Crystal record: PbTaNO2 (P4/mmm)

This crystal was modelled from BaTaNO2 (P4/mmm) by replacing Ba by Pb.

VASP relaxed the cell in r2SCAN, with PBE PAW potentials (N, O, Ta_pv, Pb_d), a 520 eV cutoff, Gaussian smearing of 0.02 eV. That geometry also served for the hybrid HSE06@PBE (GPAW). A copy was also relaxed with PBEsol (VASP).

Computing times, on virtual CPUs of a shared Intel Xeon server
Method | k-points | One run
r2SCAN (VASP) | 6×6×6 | not given
PBEsol (VASP) | 6×6×6 | not given
SCAN (GPAW) | 6×6×6 | 1.9 min on 4 CPUs
HSE06@PBE (GPAW) | 3×3×3 | 27 s on 2 CPUs
One run is the wall time to compute the 5-atom cell from scratch, at fixed geometry with those k-points, plus any analysis of its bands, orbitals and charges, which differs between methods.

A machine-learned potential finds that this structure, once disturbed, distorts and gains at least 29 meV per atom. Spin-orbit coupling is left out of the properties listed below, though the crystal holds Pb.

data_PbTaNO2
_symmetry_space_group_name_H-M 'P4/mmm'
_symmetry_Int_Tables_number 123
_cell_length_a 4.019
_cell_length_b 4.019
_cell_length_c 4.139
_cell_angle_alpha 90
_cell_angle_beta 90
_cell_angle_gamma 90
loop_
_atom_site_label
_atom_site_fract_x
_atom_site_fract_y
_atom_site_fract_z
N1 0.5 0.5 0
O1 0 0.5 0.5
Pb1 0 0 0
Ta1 0.5 0.5 0.5

Ta has 2 N at 2.07 and 4 O at 2.01 Å.

At 0 K, PBEsol finds it unstable, with imaginary vibration at the zone centre (down to 242i cm⁻¹).

Band gap (eV): r2SCAN gives 0.72, HSE06@PBE gives 1.37, PBEsol gives 0.34
Formation energy (eV/atom): r2SCAN gives −1.764, PBEsol gives −1.633
Volume per atom (Å³): r2SCAN gives 13.37, PBEsol gives 13.24
Bulk modulus (GPa): r2SCAN gives 217, PBEsol gives 215
Harmonic-mean hole mass (m_e): r2SCAN gives 0.34, PBEsol gives 0.30
Shear modulus (GPa): r2SCAN gives 119, PBEsol gives 113

In r2SCAN the gap is indirect; the valence edge is mainly N p and Pb s; the conduction edge is mainly Ta d.